Relaxed structures: Zn4S3Se

The amount of In in Zn4S3Se was varied, by putting it in place of one Zn atom (site 1 of 4) in cells of 32, 16 and 8 atoms. In each cell the atoms and the lattice relaxed.

Zn4S3Se (Pm), relaxed in MS2 (GPAW):
{"group": "Pm", "cell": {"a": 6.324, "b": 3.854, "c": 6.675, "beta": 90.01}, "sites": [["S", "1a", 0.3752, 0, 0.1682], ["S", "1a", 0.8745, 0, 0.8366], ["S", "1b", 0.8762, 0.5, 0.3299], ["Se", "1b", 0.3724, 0.5, 0.6653], ["Zn", "1a", 0.0036, 0, 0.167], ["Zn", "1a", 0.5057, 0, 0.8429], ["Zn", "1b", 0.5058, 0.5, 0.3241], ["Zn", "1b", 0.9865, 0.5, 0.6662]]}

In substituting for Zn (site 1 of 4) in Zn4S3Se (Pm), 6.25% In, spin-polarized, relaxed in PBEsol (VASP):
32
Lattice="-6.3607 0 -6.698 6.3564 0 -6.6939 6.3585 -7.7257 0.0021" pbc="T T T"
S 2.369 -3.837 -12.272
In 0.03 0 -12.286
Zn 3.129 -5.764 -11.204
Zn 3.298 -1.972 -11.208
S 5.448 -5.604 -11.053
Se 8.702 -5.763 -8.957
Se 2.343 -1.963 -8.959
Se 2.349 -5.805 -8.903
Zn 6.26 -5.74 -8.882
Zn -0.098 -1.986 -8.884
S -0.814 -3.901 -7.759
S 5.544 -3.825 -7.757
Zn -3.058 0 -7.773
S -0.737 0 -7.815
Zn 3.126 0 -7.787
Zn 3.215 -3.862 -7.737
Zn 0.031 -3.86 -5.581
S 2.371 -3.888 -5.576
Zn 6.39 -3.866 -5.579
S -3.692 0 -5.559
Zn 0.035 0 -5.591
S 2.401 0 -5.576
Zn 3.3 -5.753 -4.512
S 5.628 -5.788 -4.516
Zn 3.131 -1.962 -4.508
S -0.73 -1.937 -4.518
S 5.45 -2.121 -4.357
Zn 6.266 -5.769 -2.274
Zn -0.092 -1.956 -2.276
Se 2.351 -1.92 -2.207
S -0.926 0 -1.341
Zn 3.217 -3.864 -1.041

In substituting for Zn (site 1 of 4) in Zn4S3Se (Pm), 12.5% In, relaxed in PBEsol (VASP):
16
Lattice="-6.4303 3.8896 -0.0268 6.4303 3.8896 0.0268 -0.0282 -3.8896 -6.7617" pbc="T T T"
In 0.034 3.89 -5.713
S -3.78 0 -5.645
Zn 0.009 0 -5.619
S 2.393 0 -5.604
Zn 3.236 1.929 -4.517
Zn -3.195 1.961 -4.544
S -0.866 -1.823 -4.437
S -0.866 1.823 -4.437
Zn -0.099 1.937 -2.251
Se -4.08 1.987 -2.261
Zn -0.099 5.842 -2.251
Se 2.35 1.903 -2.235
S -0.988 0 -1.329
Zn -3.085 3.89 -1.094
S -0.749 3.89 -1.106
Zn 3.13 3.89 -1.079

In substituting for Zn (site 1 of 4) in Zn4S3Se (Pm), 25% In, relaxed in PBEsol (VASP):
8
Lattice="0 -3.8924 0 -6.6293 0 -0.2306 -0.2441 0 -6.8205" pbc="T T T"
In -6.673 0 -6.14
S -4.035 0 -5.668
Zn -3.361 -1.946 -4.559
S -1.024 -1.946 -4.498
Se -4.376 -1.946 -2.307
Zn -0.205 -1.946 -2.336
S -1.094 0 -1.415
Zn -3.41 0 -1.166

In substituting for Zn (site 1 of 4) in Zn4S3Se (Pm), 25% In, relaxed in MS2 (GPAW):
8
Lattice="0 -3.8951 0 -6.666 0 -0.3049 -0.3216 0 -6.8284" pbc="T T T"
In -6.732 0 -6.285
S -4.118 0 -5.669
Zn -3.399 -1.948 -4.572
S -1.043 -1.948 -4.552
Zn -0.242 -1.948 -2.357
Se -4.445 -1.948 -2.334
S -1.152 0 -1.427
Zn -3.487 0 -1.184
